Relaxed structures: CuInS2

Films of CuInS2 with (110) faces were cut to different thicknesses. Each has the bulk's composition, and bare surfaces. The in-plane lattice was held at the bulk's, and all atoms relaxed.

The (110) surface of CuInS2 (I-42d), 3.9 Å film, relaxed in PBE (GPAW):
8
Lattice="6.866 -0.0062 0 -2.3255 6.4602 0 0 0 15.1954" pbc="T T F"
S 4.166 3.977 6.328
S 2.273 1.064 6.636
In -1.972 6.121 7.211
Cu 2.316 3.363 7.413
Cu -1.117 3.367 7.783
In 1.461 6.118 7.985
S 5.706 1.06 8.559
S 0.733 3.98 8.867

The (110) surface of CuInS2 (I-42d), 5.9 Å film, relaxed in PBE (GPAW):
12
Lattice="6.866 -0.0062 0 -2.3255 6.4602 0 0 0 17.1698" pbc="T T F"
S 4.448 3.888 6.435
S 2.282 0.903 6.507
Cu 2.486 3.097 7.144
In -2.132 6.187 7.105
S 0.857 3.993 8.483
In 3.4 0.02 8.585
Cu 5.224 3.561 8.585
S 5.668 1.065 8.687
Cu -2.131 6.301 10.025
In 2.593 3.137 10.065
S 2.192 0.774 10.662
S 4.654 4.181 10.735

The (110) surface of CuInS2 (I-42d), 7.9 Å film, relaxed in PBE (GPAW):
16
Lattice="6.866 -0.0062 0 -2.3255 6.4602 0 0 0 19.1441" pbc="T T F"
S 4.449 3.889 6.406
S 2.276 0.913 6.515
Cu 2.515 3.079 7.139
In -2.129 6.168 7.104
Cu 5.54 3.409 8.374
S 0.967 4.022 8.497
In 3.414 0.077 8.574
S 5.725 1.025 8.738
S 4.563 4.255 10.406
S 2.129 0.792 10.647
In 2.251 3.308 10.57
Cu 6.703 0.179 10.77
In -0.966 2.938 12.04
Cu 1.352 6.31 12.005
S 1.114 4.143 12.629
S 5.612 0.659 12.738
